Relaxed structures: MgVPd14

In MgVPd14, one Pd atom in 28 (site 1 of 5) was replaced by Cu or Ag. All runs used one cell of 32 atoms, in which the atoms and the lattice relaxed.

MgVPd14 (P4/mmm), spin-polarized, relaxed in r2SCAN:
{"group": "P4/mmm", "cell": {"a": 5.507, "c": 7.837}, "sites": [["Mg", "1a", 0, 0, 0], ["Pd", "1b", 0, 0, 0.5], ["Pd", "1d", 0.5, 0.5, 0.5], ["Pd", "2e", 0, 0.5, 0.5], ["Pd", "2f", 0, 0.5, 0], ["Pd", "8r", 0.2528, 0.2528, 0.2447], ["V", "1c", 0.5, 0.5, 0]]}

Cu substituting for Pd (site 1 of 5) in MgVPd14 (P4/mmm), 1 in 28, spin-polarized, relaxed in r2SCAN:
{"group": "I4/mmm", "cell": {"a": 7.767, "c": 15.673}, "sites": [["Cu", "2a", 0, 0, 0], ["Mg", "4e", 0, 0, 0.2506], ["Pd", "2b", 0, 0, 0.5], ["Pd", "4c", 0, 0.5, 0], ["Pd", "8f", 0.25, 0.25, 0.25], ["Pd", "8h", 0.2481, 0.2481, 0], ["Pd", "16n", 0, 0.2498, 0.126], ["Pd", "16n", 0, 0.2541, 0.3726], ["V", "4d", 0, 0.5, 0.25]]}

Cu substituting for Pd (site 1 of 5) in MgVPd14 (P4/mmm), 1 in 28, spin-polarized, relaxed in PBEsol:
{"group": "I4/mmm", "cell": {"a": 7.718, "c": 15.464}, "sites": [["Cu", "2a", 0, 0, 0], ["Mg", "4e", 0, 0, 0.2506], ["Pd", "2b", 0, 0, 0.5], ["Pd", "4c", 0, 0.5, 0], ["Pd", "8f", 0.25, 0.25, 0.25], ["Pd", "8h", 0.2483, 0.2483, 0], ["Pd", "16n", 0, 0.2509, 0.1264], ["Pd", "16n", 0, 0.2545, 0.3725], ["V", "4d", 0, 0.5, 0.25]]}

Ag substituting for Pd (site 1 of 5) in MgVPd14 (P4/mmm), 1 in 28, spin-polarized, relaxed in r2SCAN:
{"group": "I4/mmm", "cell": {"a": 7.803, "c": 15.694}, "sites": [["Ag", "2a", 0, 0, 0], ["Mg", "4e", 0, 0, 0.2495], ["Pd", "2b", 0, 0, 0.5], ["Pd", "4c", 0, 0.5, 0], ["Pd", "8f", 0.25, 0.25, 0.25], ["Pd", "8h", 0.2473, 0.2473, 0.5], ["Pd", "16n", 0, 0.2526, 0.372], ["Pd", "16n", 0, 0.2543, 0.1277], ["V", "4d", 0, 0.5, 0.25]]}

Ag substituting for Pd (site 1 of 5) in MgVPd14 (P4/mmm), 1 in 28, spin-polarized, relaxed in PBEsol:
{"group": "I4/mmm", "cell": {"a": 7.755, "c": 15.471}, "sites": [["Ag", "2a", 0, 0, 0], ["Mg", "4e", 0, 0, 0.2494], ["Pd", "2b", 0, 0, 0.5], ["Pd", "4c", 0, 0.5, 0], ["Pd", "8f", 0.25, 0.25, 0.25], ["Pd", "8h", 0.2477, 0.2477, 0.5], ["Pd", "16n", 0, 0.253, 0.3719], ["Pd", "16n", 0, 0.2555, 0.128], ["V", "4d", 0, 0.5, 0.25]]}
